Computed properties of Sn2Pb9Si5 (R3m)

Sn2Pb9Si5 was derived from Sn2Ge9Si5 (R3m; itself made from Ge by substitution) by replacing Ge by Pb.

Method
The geometry is from r2SCAN (VASP, 520 eV cutoff) under symmetry constraints. Values from PBEsol (Quantum ESPRESSO) follow a separate relaxation.

Computing times, on virtual CPUs of a shared Intel Xeon server
Method | k-points | One run
r2SCAN (VASP) | 7×7×7 | not given
PBEsol (Quantum ESPRESSO) | 7×7×7 | 18 min on 16 CPUs
One run is the wall time to compute the 16-atom cell from scratch, at fixed geometry with those k-points, plus any analysis of its bands, orbitals and charges, which differs between methods.

An atom moved by 1.5 Å as the cell relaxed, so its bonds may not be those that it was built with. The cell's proportions changed by 87% as it relaxed. A machine-learned potential finds that this structure, once disturbed, distorts and gains at least 166 meV per atom. The density of states is a broadened average over interpolated bands, and can be 20% or more from the value at the Fermi level itself.

Structure
data_Sn2Pb9Si5
_symmetry_space_group_name_H-M 'R3m'
_symmetry_Int_Tables_number 160
_cell_length_a 3.51
_cell_length_b 3.51
_cell_length_c 128.424
_cell_angle_alpha 90
_cell_angle_beta 90
_cell_angle_gamma 120
loop_
_atom_site_label
_atom_site_fract_x
_atom_site_fract_y
_atom_site_fract_z
Si1 0 0 0.6563
Si2 0 0 0.8745
Si3 0 0 0.1215
Si4 0 0 0.7799
Si5 0 0 0.4077
Pb1 0 0 0.0051
Pb2 0 0 0.6336
Pb3 0 0 0.2533
Pb4 0 0 0.8967
Pb5 0 0 0.5258
Pb6 0 0 0.4996
Pb7 0 0 0.1433
Pb8 0 0 0.7569
Pb9 0 0 0.0312
Sn1 0 0 0.2779
Sn2 0 0 0.3868

Properties
Property | r2SCAN | PBEsol
Formation energy (eV/atom) | 0.381 | 0.318
Volume per atom (Å³) | 28.54 | 27.32
Density of states within 0.4 eV of E_F (states/eV per atom) | 0.45 | 0.48

It has no band gap in r2SCAN. With 10×10×10 k-points in place of 7×7×7, r2SCAN gives a density of states within 0.4 eV of E_F of 0.53 states/eV per atom.

Stability
At 0 K, the machine-learned potential PET-OMat-S finds it unstable, with imaginary vibration at the zone centre (down to 37i cm⁻¹). In r2SCAN it is unstable against its elements.